Monoclinic La2CoGe2 from first principles

The starting structure is a calculated one from the Alexandria database (agm002263800).

r2SCAN: meta-GGA DFT (VASP), gave the structure
PBEsol: plane-wave DFT (Quantum ESPRESSO), relaxed for itself
PET-OMat-S: machine-learned potential, relaxed for itself
BEEF-vdW: plane-wave DFT (VASP), at the r2SCAN geometry

Computing times, on virtual CPUs of a shared Intel Xeon server
Method | k-points | One run
r2SCAN (VASP) | 8×8×3 | not given
PBEsol (Quantum ESPRESSO) | 8×8×3 | 7.5 min on 8 CPUs
BEEF-vdW (VASP) | 8×8×3 | not given
PET-OMat-S | n/a | under 1 s on 1 CPU
One run is the wall time to compute the 10-atom cell from scratch, at fixed geometry with those k-points, plus any analysis of its bands, orbitals and charges, which differs between methods.

The properties listed below are for a state with no moment on Co. BEEF-vdW is a GGA with nonlocal correlation for dispersion forces, fitted with surface chemistry in mind. The density of states is a broadened average over interpolated bands, and can be 20% or more from the value at the Fermi level itself.

The crystal is monoclinic (C2/m). Its primitive cell in POSCAR format:
La2CoGe2
1.0
5.6015 -2.1015 0.0117
5.6015 2.1015 0.0117
-5.133 0 9.8475
Co Ge La
2 4 4
Direct
0.4551 0.4551 0.1989
0.5449 0.5449 0.8011
0.0436 0.0436 0.9107
0.9564 0.9564 0.0893
0.3898 0.3898 0.3785
0.6102 0.6102 0.6215
0.1016 0.1016 0.3931
0.8984 0.8984 0.6069
0.2942 0.2942 0.8576
0.7058 0.7058 0.1424

At 0 K, PET-OMat-S finds no imaginary vibration in a supercell of 40 atoms.

Formation energy (eV/atom): r2SCAN gives −0.690, PBEsol gives −0.672, PET-OMat-S gives −0.674
Volume per atom (Å³): r2SCAN gives 23.21, PBEsol gives 22.35, PET-OMat-S gives 23.39
Bulk modulus (GPa): PET-OMat-S gives 68
Density of states within 0.4 eV of E_F (states/eV per atom): r2SCAN gives 0.75, PBEsol gives 0.83, BEEF-vdW gives 0.85

It has no band gap in r2SCAN, and the states at the Fermi level are mainly Co d and La d. r2SCAN in the program GPAW has no result, as it didn't converge within the allowed steps.